K2FeSe2O6 (R-3m)

The starting structure is that of K2MnSe2O6 (R-3m), with Mn replaced by Fe.

Method
VASP relaxed the atoms and the lattice in PBE+U, with PBE PAW potentials (O, K_sv, Fe_pv, Se), a 520 eV cutoff, Gaussian smearing of 0.05 eV, U = 5.3 eV on Fe d and 4×3×3 k-points along the computed cell's own vectors. r2SCAN was run once at that geometry, with no U, from the same starting spins. The spins are collinear and spin–orbit coupling is left out, so no moment has an orbital part. An atom's moment is the part within a sphere round it, so the atoms' moments needn't add up to the cell's. In a test, such moments on V to Ni lay typically 0.2 to 0.4 μB from measured ordered moments. In a test, a search of spin orders like the one below ended with antiparallel spins for three in four known antiferromagnets, and with parallel ones for seven in eight ferromagnets.

Computing times, on virtual CPUs of a shared Intel Xeon server
Method | k-points | Work | Runs | Total CPU time
PBE+U (VASP) | 4×3×3 | 1 cell of 22 atoms, relaxed | 9 | 3.3 h
r2SCAN (VASP) | 4×3×3 | 1 cell of 22 atoms, fixed geometry | 1 | 58 min
A total includes any relaxation, mostly from another method's geometry, and further runs for band edges, spin states, other properties or references, whose cells and meshes can differ.

The PBE+U formation energy is against the pure elements, each relaxed by the same method but with no U on Fe. It includes the fitted corrections of Wang et al. (2021) that the Materials Project uses: −0.687 eV for each O and −2.256 eV for each Fe. In a test on known compounds, such values lay typically 0.05 eV per atom from measured enthalpies, and over 0.18 in one case of ten. It doesn't show whether the crystal is stable against other compounds.

Structure
The crystal is trigonal (R-3m). Its 22-atom cell in fractional coordinates:
a, b, c = 5.676, 7.083, 9.077 Å; α, β, γ = 73.78°, 90°, 90°
O 0.2401 0.2653 0.5126
O 0.7599 0.2653 0.5126
O 0 0.0251 0.7527
O 0.2599 0.2347 0.9874
O 0.5 0.4749 0.7473
O 0.7401 0.2347 0.9874
O 0.7401 0.7653 0.0126
O 0.2599 0.7653 0.0126
O 0.5 0.5251 0.2527
O 0.7599 0.7347 0.4874
O 0 0.9749 0.2473
O 0.2401 0.7347 0.4874
K 0.5 0.8874 0.6937
K 0 0.6126 0.8063
K 0 0.3874 0.1937
K 0.5 0.1126 0.3063
Fe 0 0 0
Fe 0.5 0.5 0.5
Se 0 0.2618 0.6309
Se 0.5 0.2382 0.8691
Se 0.5 0.7618 0.1309
Se 0 0.7382 0.3691

Spin moments in μB, in the same order of atoms:
PBE+U: −0.02 −0.02 0.01 0.02 −0.01 0.02 0.02 0.02 −0.01 −0.02 0.01 −0.02 0.00 0.00 0.00 0.00 3.76 −3.76 0.00 0.00 0.00 0.00
r2SCAN: −0.04 −0.04 0.03 0.04 −0.03 0.04 0.04 0.04 −0.03 −0.04 0.03 −0.04 0.00 0.00 0.00 0.00 3.65 −3.65 0.00 0.00 0.00 0.00

Results
Property | Method and value
Net spin moment of the 22-atom cell | PBE+U gives 0.00 μB, r2SCAN gives 0.00 μB
Formation energy | PBE+U gives −1.672 eV/atom
Volume | PBE+U gives 15.93 Å³ per atom

In PBE+U the state given has antiparallel spins that cancel, and a gap at the computed k-points. Its spins started with sizes of 5 μB on Fe. The cell was doubled to hold this order. The crystal was first relaxed from a start with parallel spins, and two other patterns of signs were then tried at that geometry. The lower lay 4 meV per atom of Fe below the first state, so it was relaxed in its turn and is the one given. The first had parallel spins, with a net moment of 8.00 μB for this cell. So small a difference leaves the true order open. The relaxation kept the symmetry of the atoms and their starting spins. Any distortions of under 0.02 Å were then averaged out.